Relaxed structures: PdAuAgIn

In PdAuAgIn, every Pd atom was replaced by Ni, Cu or Sn. Each began in the structure of PdAuAgIn, and the atoms and the lattice relaxed within its symmetry.

PdAuAgIn (I-4m2), relaxed in AM05 (VASP):
{"group": "I-4m2", "cell": {"a": 4.128, "c": 7.921}, "sites": [["Ag", "2d", 0, 0.5, 0.75], ["Au", "2b", 0, 0, 0.5], ["In", "2c", 0, 0.5, 0.25], ["Pd", "2a", 0, 0, 0]]}

PdAuAgIn (I-4m2), relaxed in r2SCAN+rVV10 (our DFT code):
{"group": "I-4m2", "cell": {"a": 4.197, "c": 7.766}, "sites": [["Ag", "2d", 0, 0.5, 0.75], ["Au", "2b", 0, 0, 0.5], ["In", "2c", 0, 0.5, 0.25], ["Pd", "2a", 0, 0, 0]]}

PdAuAgIn (I-4m2), relaxed in r2SCAN-L (VASP):
{"group": "I-4m2", "cell": {"a": 4.257, "c": 7.874}, "sites": [["Ag", "2d", 0, 0.5, 0.75], ["Au", "2b", 0, 0, 0.5], ["In", "2c", 0, 0.5, 0.25], ["Pd", "2a", 0, 0, 0]]}

NiAuAgIn (I-4m2), relaxed in PBEsol (our DFT code):
{"group": "I-4m2", "cell": {"a": 4.026, "c": 7.872}, "sites": [["Ag", "2d", 0, 0.5, 0.75], ["Au", "2b", 0, 0, 0.5], ["In", "2c", 0, 0.5, 0.25], ["Ni", "2a", 0, 0, 0]]}

NiAuAgIn (I-4m2), relaxed in AM05 (VASP):
{"group": "I-4m2", "cell": {"a": 4.026, "c": 7.849}, "sites": [["Ag", "2d", 0, 0.5, 0.75], ["Au", "2b", 0, 0, 0.5], ["In", "2c", 0, 0.5, 0.25], ["Ni", "2a", 0, 0, 0]]}

NiAuAgIn (I-4m2), relaxed in r2SCAN+rVV10 (our DFT code):
{"group": "I-4m2", "cell": {"a": 4.038, "c": 7.879}, "sites": [["Ag", "2d", 0, 0.5, 0.75], ["Au", "2b", 0, 0, 0.5], ["In", "2c", 0, 0.5, 0.25], ["Ni", "2a", 0, 0, 0]]}

NiAuAgIn (I-4m2), relaxed in r2SCAN-L (VASP):
{"group": "I-4m2", "cell": {"a": 4.101, "c": 7.954}, "sites": [["Ag", "2d", 0, 0.5, 0.75], ["Au", "2b", 0, 0, 0.5], ["In", "2c", 0, 0.5, 0.25], ["Ni", "2a", 0, 0, 0]]}

NiAuAgIn (I-4m2), relaxed in HSE06 (our DFT code):
{"group": "I-4m2", "cell": {"a": 4.108, "c": 7.792}, "sites": [["Ag", "2d", 0, 0.5, 0.75], ["Au", "2b", 0, 0, 0.5], ["In", "2c", 0, 0.5, 0.25], ["Ni", "2a", 0, 0, 0]]}

NiAuAgIn (I-4m2), relaxed in HISS (our DFT code):
{"group": "I-4m2", "cell": {"a": 4.114, "c": 7.705}, "sites": [["Ag", "2d", 0, 0.5, 0.75], ["Au", "2b", 0, 0, 0.5], ["In", "2c", 0, 0.5, 0.25], ["Ni", "2a", 0, 0, 0]]}

CuAuAgIn (I-4m2), relaxed in PBEsol (our DFT code):
{"group": "I-4m2", "cell": {"a": 4.023, "c": 8.133}, "sites": [["Ag", "2d", 0, 0.5, 0.75], ["Au", "2b", 0, 0, 0.5], ["Cu", "2a", 0, 0, 0], ["In", "2c", 0, 0.5, 0.25]]}

CuAuAgIn (I-4m2), relaxed in AM05 (VASP):
{"group": "I-4m2", "cell": {"a": 4.024, "c": 8.116}, "sites": [["Ag", "2d", 0, 0.5, 0.75], ["Au", "2b", 0, 0, 0.5], ["Cu", "2a", 0, 0, 0], ["In", "2c", 0, 0.5, 0.25]]}

CuAuAgIn (I-4m2), relaxed in r2SCAN+rVV10 (our DFT code):
{"group": "I-4m2", "cell": {"a": 4.048, "c": 8.099}, "sites": [["Ag", "2d", 0, 0.5, 0.75], ["Au", "2b", 0, 0, 0.5], ["Cu", "2a", 0, 0, 0], ["In", "2c", 0, 0.5, 0.25]]}

CuAuAgIn (I-4m2), relaxed in r2SCAN-L (VASP):
{"group": "I-4m2", "cell": {"a": 4.113, "c": 8.199}, "sites": [["Ag", "2d", 0, 0.5, 0.75], ["Au", "2b", 0, 0, 0.5], ["Cu", "2a", 0, 0, 0], ["In", "2c", 0, 0.5, 0.25]]}

CuAuAgIn (I-4m2), relaxed in HSE06 (our DFT code):
{"group": "I-4m2", "cell": {"a": 4.132, "c": 8.044}, "sites": [["Ag", "2d", 0, 0.5, 0.75], ["Au", "2b", 0, 0, 0.5], ["Cu", "2a", 0, 0, 0], ["In", "2c", 0, 0.5, 0.25]]}

CuAuAgIn (I-4m2), relaxed in HISS (our DFT code):
{"group": "I-4m2", "cell": {"a": 4.127, "c": 8.01}, "sites": [["Ag", "2d", 0, 0.5, 0.75], ["Au", "2b", 0, 0, 0.5], ["Cu", "2a", 0, 0, 0], ["In", "2c", 0, 0.5, 0.25]]}

SnAuAgIn (I-4m2), unstable to distortion according to a learned potential, relaxed in r2SCAN (our DFT code):
{"group": "I-4m2", "cell": {"a": 4.325, "c": 8.963}, "sites": [["Ag", "2d", 0, 0.5, 0.75], ["Au", "2b", 0, 0, 0.5], ["In", "2c", 0, 0.5, 0.25], ["Sn", "2a", 0, 0, 0]]}

SnAuAgIn (I-4m2), unstable to distortion according to a learned potential, relaxed in PBEsol (our DFT code):
{"group": "I-4m2", "cell": {"a": 4.277, "c": 8.891}, "sites": [["Ag", "2d", 0, 0.5, 0.75], ["Au", "2b", 0, 0, 0.5], ["In", "2c", 0, 0.5, 0.25], ["Sn", "2a", 0, 0, 0]]}

SnAuAgIn (I-4m2), unstable to distortion according to a learned potential, relaxed in AM05 (VASP):
{"group": "I-4m2", "cell": {"a": 4.275, "c": 8.881}, "sites": [["Ag", "2d", 0, 0.5, 0.75], ["Au", "2b", 0, 0, 0.5], ["In", "2c", 0, 0.5, 0.25], ["Sn", "2a", 0, 0, 0]]}

SnAuAgIn (I-4m2), unstable to distortion according to a learned potential, relaxed in r2SCAN+rVV10 (our DFT code):
{"group": "I-4m2", "cell": {"a": 4.298, "c": 8.887}, "sites": [["Ag", "2d", 0, 0.5, 0.75], ["Au", "2b", 0, 0, 0.5], ["In", "2c", 0, 0.5, 0.25], ["Sn", "2a", 0, 0, 0]]}

SnAuAgIn (I-4m2), unstable to distortion according to a learned potential, relaxed in r2SCAN-L (VASP):
{"group": "I-4m2", "cell": {"a": 4.362, "c": 9.08}, "sites": [["Ag", "2d", 0, 0.5, 0.75], ["Au", "2b", 0, 0, 0.5], ["In", "2c", 0, 0.5, 0.25], ["Sn", "2a", 0, 0, 0]]}

SnAuAgIn (I-4m2), unstable to distortion according to a learned potential, relaxed in HSE06 (our DFT code):
{"group": "I-4m2", "cell": {"a": 4.323, "c": 9.042}, "sites": [["Ag", "2d", 0, 0.5, 0.75], ["Au", "2b", 0, 0, 0.5], ["In", "2c", 0, 0.5, 0.25], ["Sn", "2a", 0, 0, 0]]}

SnAuAgIn (I-4m2), unstable to distortion according to a learned potential, relaxed in HISS (our DFT code):
{"group": "I-4m2", "cell": {"a": 4.317, "c": 8.968}, "sites": [["Ag", "2d", 0, 0.5, 0.75], ["Au", "2b", 0, 0, 0.5], ["In", "2c", 0, 0.5, 0.25], ["Sn", "2a", 0, 0, 0]]}

CuAuAgIn (I-4m2), held on the lattice of PdAuAgIn, relaxed in r2SCAN (our DFT code):
{"group": "I-4m2", "cell": {"a": 4.225, "c": 7.795}, "sites": [["Ag", "2d", 0, 0.5, 0.75], ["Au", "2b", 0, 0, 0.5], ["Cu", "2a", 0, 0, 0], ["In", "2c", 0, 0.5, 0.25]]}

CuAuAgIn (I-4m2), held on the lattice of PdAuAgIn, relaxed in PBEsol (our DFT code):
{"group": "I-4m2", "cell": {"a": 4.131, "c": 7.933}, "sites": [["Ag", "2d", 0, 0.5, 0.75], ["Au", "2b", 0, 0, 0.5], ["Cu", "2a", 0, 0, 0], ["In", "2c", 0, 0.5, 0.25]]}

CuAuAgIn (I-4m2), held on the lattice of PdAuAgIn, relaxed in AM05 (VASP):
{"group": "I-4m2", "cell": {"a": 4.128, "c": 7.92}, "sites": [["Ag", "2d", 0, 0.5, 0.75], ["Au", "2b", 0, 0, 0.5], ["Cu", "2a", 0, 0, 0], ["In", "2c", 0, 0.5, 0.25]]}

CuAuAgIn (I-4m2), held on the lattice of PdAuAgIn, relaxed in r2SCAN+rVV10 (our DFT code):
{"group": "I-4m2", "cell": {"a": 4.197, "c": 7.767}, "sites": [["Ag", "2d", 0, 0.5, 0.75], ["Au", "2b", 0, 0, 0.5], ["Cu", "2a", 0, 0, 0], ["In", "2c", 0, 0.5, 0.25]]}

CuAuAgIn (I-4m2), held on the lattice of PdAuAgIn, relaxed in r2SCAN-L (VASP):
{"group": "I-4m2", "cell": {"a": 4.257, "c": 7.874}, "sites": [["Ag", "2d", 0, 0.5, 0.75], ["Au", "2b", 0, 0, 0.5], ["Cu", "2a", 0, 0, 0], ["In", "2c", 0, 0.5, 0.25]]}

CuAuAgIn (I-4m2), held on the lattice of PdAuAgIn, relaxed in HSE06 (our DFT code):
{"group": "I-4m2", "cell": {"a": 4.258, "c": 7.727}, "sites": [["Ag", "2d", 0, 0.5, 0.75], ["Au", "2b", 0, 0, 0.5], ["Cu", "2a", 0, 0, 0], ["In", "2c", 0, 0.5, 0.25]]}

CuAuAgIn (I-4m2), held on the lattice of PdAuAgIn, relaxed in HISS (our DFT code):
{"group": "I-4m2", "cell": {"a": 4.256, "c": 7.69}, "sites": [["Ag", "2d", 0, 0.5, 0.75], ["Au", "2b", 0, 0, 0.5], ["Cu", "2a", 0, 0, 0], ["In", "2c", 0, 0.5, 0.25]]}
